Relaxed structures: MgTe

In MgTe, one Mg atom in 16 was replaced by P, Zr or Hf. All runs used one cell of 32 atoms, in which the atoms and the lattice relaxed.

MgTe (F-43m), relaxed in PBEsol0 (VASP):
{"group": "F-43m", "cell": {"a": 6.402}, "sites": [["Mg", "4a", 0, 0, 0], ["Te", "4d", 0.25, 0.25, 0.75]]}

P substituting for Mg in MgTe (F-43m), 1 in 16, spin-polarized, relaxed in HSE06 (our DFT code):
{"group": "R3m", "cell": {"a": 18.243, "c": 11.264}, "sites": [["Mg", "9b", 0.081, 0.162, 0.664], ["Mg", "9b", 0.1665, 0.0833, 0.3348], ["Mg", "9b", 0.1669, 0.3338, 0.332], ["Mg", "18c", 0.0015, 0.2516, 0.9942], ["P", "3a", 0, 0, 0.0452], ["Te", "3a", 0, 0, 0.753], ["Te", "9b", 0.0005, 0.5002, 0.7495], ["Te", "9b", 0.0837, 0.1674, 0.4147], ["Te", "9b", 0.1693, 0.0846, 0.0852], ["Te", "18c", 0.0011, 0.2503, 0.7463]]}

P substituting for Mg in MgTe (F-43m), 1 in 16, spin-polarized, relaxed in PBEsol (our DFT code):
{"group": "R3m", "cell": {"a": 18.181, "c": 11.178}, "sites": [["Mg", "9b", 0.0002, 0.5001, 0.9993], ["Mg", "9b", 0.0802, 0.1604, 0.6659], ["Mg", "9b", 0.1664, 0.0832, 0.3332], ["Mg", "18c", 0.0017, 0.2519, 0.9932], ["P", "3a", 0, 0, 0.049], ["Te", "3a", 0, 0, 0.7654], ["Te", "9b", 0.0004, 0.5002, 0.7492], ["Te", "9b", 0.0832, 0.1665, 0.4157], ["Te", "9b", 0.1701, 0.0851, 0.083], ["Te", "18c", 0.0012, 0.2501, 0.7449]]}

P substituting for Mg in MgTe (F-43m), 1 in 16, spin-polarized, relaxed in r2SCAN (our DFT code):
{"group": "R3m", "cell": {"a": 18.263, "c": 11.253}, "sites": [["Mg", "9b", 0.0809, 0.1619, 0.6646], ["Mg", "9b", 0.1666, 0.0833, 0.3345], ["Mg", "9b", 0.1668, 0.3335, 0.3321], ["Mg", "18c", 0.0016, 0.2518, 0.9939], ["P", "3a", 0, 0, 0.0478], ["Te", "3a", 0, 0, 0.7549], ["Te", "9b", 0.0005, 0.5003, 0.7493], ["Te", "9b", 0.0835, 0.1671, 0.4148], ["Te", "9b", 0.1706, 0.0853, 0.0848], ["Te", "18c", 0.0009, 0.2502, 0.7459]]}

P substituting for Mg in MgTe (F-43m), 1 in 16, spin-polarized, relaxed in r2SCAN+D3(BJ)-ATM (our DFT code):
{"group": "R3m", "cell": {"a": 18.178, "c": 11.186}, "sites": [["Mg", "9b", 0.0001, 0.5, 0.999], ["Mg", "9b", 0.0807, 0.1614, 0.6652], ["Mg", "9b", 0.1667, 0.0833, 0.3341], ["Mg", "18c", 0.0016, 0.2519, 0.9935], ["P", "3a", 0, 0, 0.0491], ["Te", "3a", 0, 0, 0.7584], ["Te", "9b", 0.0006, 0.5003, 0.7493], ["Te", "9b", 0.0834, 0.1668, 0.4151], ["Te", "9b", 0.1711, 0.0856, 0.0842], ["Te", "18c", 0.001, 0.2502, 0.7454]]}

P substituting for Mg in MgTe (F-43m), 1 in 16, spin-polarized, relaxed in PBEsol0 (VASP):
{"group": "R3m", "cell": {"a": 18.061, "c": 11.133}, "sites": [["Mg", "9b", 0.0806, 0.1611, 0.6649], ["Mg", "9b", 0.1667, 0.0833, 0.3342], ["Mg", "9b", 0.1668, 0.3335, 0.3324], ["Mg", "18c", 0.0016, 0.2516, 0.9935], ["P", "3a", 0, 0, 0.0467], ["Te", "3a", 0, 0, 0.7599], ["Te", "9b", 0.0006, 0.5003, 0.7495], ["Te", "9b", 0.0835, 0.1669, 0.4153], ["Te", "9b", 0.1697, 0.0848, 0.0843], ["Te", "18c", 0.0013, 0.2503, 0.7455]]}

Zr substituting for Mg in MgTe (F-43m), 1 in 16, spin-polarized, relaxed in HSE06 (our DFT code):
{"group": "I-43m", "cell": {"a": 12.966}, "sites": [["Mg", "6b", 0, 0, 0.5], ["Mg", "24g", 0.0001, 0.2517, 0.7483], ["Te", "8c", 0.1291, 0.1291, 0.8709], ["Te", "24g", 0.1242, 0.1242, 0.3745], ["Zr", "2a", 0, 0, 0]]}

Zr substituting for Mg in MgTe (F-43m), 1 in 16, spin-polarized, relaxed in PBEsol (our DFT code):
{"group": "I-43m", "cell": {"a": 12.909}, "sites": [["Mg", "6b", 0, 0, 0.5], ["Mg", "24g", 0.0001, 0.2515, 0.2515], ["Te", "8c", 0.1273, 0.1273, 0.8727], ["Te", "24g", 0.1244, 0.1244, 0.3746], ["Zr", "2a", 0, 0, 0]]}

Zr substituting for Mg in MgTe (F-43m), 1 in 16, spin-polarized, relaxed in r2SCAN (our DFT code):
{"group": "I-43m", "cell": {"a": 12.971}, "sites": [["Mg", "6b", 0, 0, 0.5], ["Mg", "24g", 0, 0.2517, 0.7483], ["Te", "8c", 0.1291, 0.1291, 0.8709], ["Te", "24g", 0.1242, 0.1242, 0.3745], ["Zr", "2a", 0, 0, 0]]}

Zr substituting for Mg in MgTe (F-43m), 1 in 16, spin-polarized, relaxed in r2SCAN+D3(BJ)-ATM (our DFT code):
{"group": "I-43m", "cell": {"a": 12.908}, "sites": [["Mg", "6b", 0, 0, 0.5], ["Mg", "24g", 0, 0.2518, 0.2518], ["Te", "8c", 0.1292, 0.1292, 0.8708], ["Te", "24g", 0.1242, 0.1242, 0.3745], ["Zr", "2a", 0, 0, 0]]}

Zr substituting for Mg in MgTe (F-43m), 1 in 16, spin-polarized, relaxed in PBEsol0 (VASP):
{"group": "I-43m", "cell": {"a": 12.84}, "sites": [["Mg", "6b", 0, 0, 0.5], ["Mg", "24g", 0, 0.2517, 0.7483], ["Te", "8c", 0.1289, 0.1289, 0.8711], ["Te", "24g", 0.1242, 0.1242, 0.3745], ["Zr", "2a", 0, 0, 0]]}

Hf substituting for Mg in MgTe (F-43m), 1 in 16, spin-polarized, relaxed in HSE06 (our DFT code):
{"group": "I-43m", "cell": {"a": 12.954}, "sites": [["Hf", "2a", 0, 0, 0], ["Mg", "6b", 0, 0, 0.5], ["Mg", "24g", 0.0001, 0.2512, 0.2512], ["Te", "8c", 0.1271, 0.1271, 0.8729], ["Te", "24g", 0.1245, 0.1245, 0.3747]]}

Hf substituting for Mg in MgTe (F-43m), 1 in 16, spin-polarized, relaxed in PBEsol (our DFT code):
{"group": "I-43m", "cell": {"a": 12.915}, "sites": [["Hf", "2a", 0, 0, 0], ["Mg", "6b", 0, 0, 0.5], ["Mg", "24g", 0.001, 0.2513, 0.2513], ["Te", "8c", 0.1252, 0.1252, 0.8748], ["Te", "24g", 0.1247, 0.1247, 0.375]]}

Hf substituting for Mg in MgTe (F-43m), 1 in 16, spin-polarized, relaxed in r2SCAN (our DFT code):
{"group": "I-43m", "cell": {"a": 12.959}, "sites": [["Hf", "2a", 0, 0, 0], ["Mg", "6b", 0, 0, 0.5], ["Mg", "24g", 0.0003, 0.2512, 0.2512], ["Te", "8c", 0.127, 0.127, 0.873], ["Te", "24g", 0.1245, 0.1245, 0.3748]]}

Hf substituting for Mg in MgTe (F-43m), 1 in 16, spin-polarized, relaxed in r2SCAN+D3(BJ)-ATM (our DFT code):
{"group": "I-43m", "cell": {"a": 12.895}, "sites": [["Hf", "2a", 0, 0, 0], ["Mg", "6b", 0, 0, 0.5], ["Mg", "24g", 0.0003, 0.2513, 0.2513], ["Te", "8c", 0.1272, 0.1272, 0.8728], ["Te", "24g", 0.1245, 0.1245, 0.3748]]}

Hf substituting for Mg in MgTe (F-43m), 1 in 16, spin-polarized, relaxed in PBEsol0 (VASP):
{"group": "I-43m", "cell": {"a": 12.824}, "sites": [["Hf", "2a", 0, 0, 0], ["Mg", "6b", 0, 0, 0.5], ["Mg", "24g", 0.0003, 0.2512, 0.2512], ["Te", "8c", 0.1266, 0.1266, 0.8734], ["Te", "24g", 0.1245, 0.1245, 0.3747]]}
